Monoclinic FeCo6Pt7 from first principles

The starting structure is that of CoPt (P4/mmm), with 1/7 of the Co replaced by Fe in one ordered arrangement.

Method
Structure relaxed by PBEsol in the program VASP. Also run on that structure: all-electron LDA (FLEUR). Relaxed separately: the machine-learned potential PET-OMat-S.

Computing times, on virtual CPUs of a shared Intel Xeon server
Method | k-points | One run
PBEsol (VASP) | 9×9×3 | not given
LDA (FLEUR) | 9×9×3 | 20 min on 8 CPUs
PET-OMat-S | n/a | under 1 s on 1 CPU
One run is the wall time to compute the 14-atom cell from scratch, at fixed geometry with those k-points, plus any analysis of its bands, orbitals and charges, which differs between methods.

The density of states is a broadened average over interpolated bands, and can be 20% or more from the value at the Fermi level itself. The spins were started parallel, and another order may lie lower. The k-mesh alone can make changes of about 3% in the density of states, so its trend here is hardly resolved.

Structure
data_FeCo6Pt7
_symmetry_space_group_name_H-M 'C2/m'
_symmetry_Int_Tables_number 12
_cell_length_a 8.251
_cell_length_b 3.761
_cell_length_c 11.867
_cell_angle_alpha 90
_cell_angle_beta 99.08
_cell_angle_gamma 90
loop_
_atom_site_label
_atom_site_fract_x
_atom_site_fract_y
_atom_site_fract_z
Fe1 0 0 0
Co1 0.4277 0 0.1446
Co2 0.1432 0 0.7134
Co3 0.286 0 0.4281
Pt1 0.7144 0 0.0721
Pt2 0.1422 0 0.2148
Pt3 0.5717 0 0.3578
Pt4 0 0 0.5

Properties
Formation energy (eV/atom): PBEsol gives −0.096, PET-OMat-S gives −0.118
Spin moment per atom (μB): PBEsol gives 1.17, LDA gives 1.13
Volume per atom (Å³): PBEsol gives 12.99, PET-OMat-S gives 13.55
Bulk modulus (GPa): PET-OMat-S gives 137
Density of states within 0.4 eV of E_F (states/eV per atom): PBEsol gives 1.13, LDA gives 1.24

It has no band gap in PBEsol, and the states at the Fermi level are mainly Co d. The force field EAM disagrees on the bulk modulus, giving 233 GPa.

Stability
At 0 K, PET-OMat-S finds no imaginary vibration in a supercell of 56 atoms.